Relaxed structures: Na2BeGeSe4

In Na2BeGeSe4, a fraction x of the Se atoms was replaced by S. Every composition used one cell of 8 atoms with 4 of these sites, and the atoms and the lattice relaxed.

Na2BeGeSe4 (I-4), relaxed in LDA (Quantum ESPRESSO):
{"group": "I-4", "cell": {"a": 6.503, "c": 8.604}, "sites": [["Be", "2b", 0, 0, 0.5], ["Ge", "2c", 0, 0.5, 0.25], ["Na", "2a", 0, 0, 0], ["Na", "2d", 0, 0.5, 0.75], ["Se", "8g", 0.1798, 0.7544, 0.3902]]}

Na2BeGeSe3S (P1), relaxed in PBEsol (our DFT code) (doubtful: two programs disagree under PBEsol):
8
Lattice="-3.2697 3.295 4.3843 3.2615 -3.1599 4.2821 3.2707 3.1606 -4.2877" pbc="T T T"
Se 4.381 1.616 -0.919
Be 3.208 3.283 0.004
Se 1.634 2.077 0.998
Ge -0.027 3.227 2.236
Na 3.353 0.074 2.28
S -1.13 1.65 3.388
Se 1.567 1.239 5.311
Na 0.06 0.084 8.549

Na2BeGeSe2S2 (C2), relaxed in PBEsol (our DFT code):
{"group": "C2", "cell": {"a": 9.019, "b": 8.623, "c": 6.31, "beta": 134.16}, "sites": [["Be", "2a", 0, 0.5101, 0], ["Ge", "2b", 0, 0.7452, 0.5], ["Na", "2a", 0, 0.0251, 0], ["Na", "2b", 0, 0.2221, 0.5], ["S", "4c", 0.1669, 0.6113, 0.9184], ["Se", "4c", 0.2436, 0.3874, 0.4272]]}

Na2BeGeSe2S2 (C2), relaxed in LDA (Quantum ESPRESSO):
{"group": "C2", "cell": {"a": 8.752, "b": 8.412, "c": 6.235, "beta": 133.08}, "sites": [["Be", "2a", 0, 0.4941, 0], ["Ge", "2b", 0, 0.2596, 0.5], ["Na", "2a", 0, 0.9476, 0], ["Na", "2b", 0, 0.7625, 0.5], ["S", "4c", 0.1706, 0.3995, 0.4163], ["Se", "4c", 0.2489, 0.6187, 0.061]]}

Na2BeGeSeS3 (P1), relaxed in PBEsol (our DFT code) (doubtful: two programs disagree under PBEsol):
8
Lattice="-3.2484 3.1308 4.2926 3.111 -3.1435 4.2031 3.2492 3.1441 -4.3019" pbc="T T T"
S 4.268 1.619 -1.012
Se 1.607 2.027 0.922
Ge -0.069 3.16 2.143
Na 3.187 -0.091 2.182
S -1.136 1.58 3.312
Na 3.058 3.061 4.082
Be -0.017 0.052 4.205
S 1.48 1.111 5.189

Na2BeGeS4 (I-4), relaxed in r2SCAN (our DFT code):
{"group": "I-4", "cell": {"a": 6.227, "c": 8.54}, "sites": [["Be", "2b", 0, 0, 0.5], ["Ge", "2c", 0, 0.5, 0.25], ["Na", "2a", 0, 0, 0], ["Na", "2d", 0, 0.5, 0.75], ["S", "8g", 0.1717, 0.7524, 0.3853]]}

Na2BeGeS4 (I-4), relaxed in LDA (Quantum ESPRESSO):
{"group": "I-4", "cell": {"a": 6.167, "c": 8.23}, "sites": [["Be", "2b", 0, 0, 0.5], ["Ge", "2c", 0, 0.5, 0.25], ["Na", "2a", 0, 0, 0], ["Na", "2d", 0, 0.5, 0.75], ["S", "8g", 0.1749, 0.7542, 0.3878]]}
